Computed properties of Cu2SnSTe2 (Imm2)

Cu2SnSTe2 was derived from Cu2GeSTe2 (Imm2) by replacing Ge by Sn.

Method
The geometry is from r2SCAN (our DFT code, 500 eV cutoff) under symmetry constraints. Values from the hybrid HSE06 (our DFT code), PBEsol (our DFT code) and the machine-learned potential PET-OMat-S follow a separate relaxation.

Computing times, on virtual CPUs of a shared AMD EPYC server
Method | k-points | One run
r2SCAN (our DFT code) | 9×9×9 | 2.9 min on 1 CPU
r2SCAN (VASP) | 9×9×9 | not given
PBEsol (our DFT code) | 9×9×9 | 94 s on 1 CPU
r2SCAN+SOC (our DFT code) | 9×9×9 | 3.5 min on 2 CPUs
HSE06 (our DFT code) | 9×9×9 | 69 s on 16 CPUs
PET-OMat-S | n/a | under 1 s on 1 CPU
One run is the wall time to compute the 6-atom cell from scratch, at fixed geometry with those k-points, plus any analysis of its bands, orbitals and charges, which differs between methods.

The formation energy's elemental references include the S8 molecule. HSE06 tends to make a metal's bands too wide and its moments too large, so a GGA is often nearer to measurement. The density of states is a broadened average over interpolated bands, and can be 20% or more from the value at the Fermi level itself.

Structure
data_Cu2SnSTe2
_symmetry_space_group_name_H-M 'Imm2'
_symmetry_Int_Tables_number 44
_cell_length_a 4.256
_cell_length_b 12.573
_cell_length_c 5.745
_cell_angle_alpha 90
_cell_angle_beta 90
_cell_angle_gamma 90
loop_
_atom_site_label
_atom_site_fract_x
_atom_site_fract_y
_atom_site_fract_z
S1 0.5 0 0.294
Cu1 0 0.3463 0.003
Sn1 0 0 0.0373
Te1 0 0.1773 0.7468

Properties
Method | Formation energy (eV/atom) | Volume per atom (Å³) | Bulk modulus (GPa) | Density of states within 0.4 eV of E_F (states/eV per atom)
r2SCAN | −0.238 | 25.62 | n/a | 0.24
HSE06 | −0.277 | 25.82 | n/a | 0.11
PBEsol | −0.172 | 24.99 | n/a | 0.27
PET-OMat-S | −0.194 | 26.25 | 51 | n/a

It has no band gap in r2SCAN, and the states at the Fermi level are mainly Te p and Cu d. It has none in HSE06 either.

Stability
At 0 K, PET-OMat-S finds no imaginary vibration in a supercell of 24 atoms.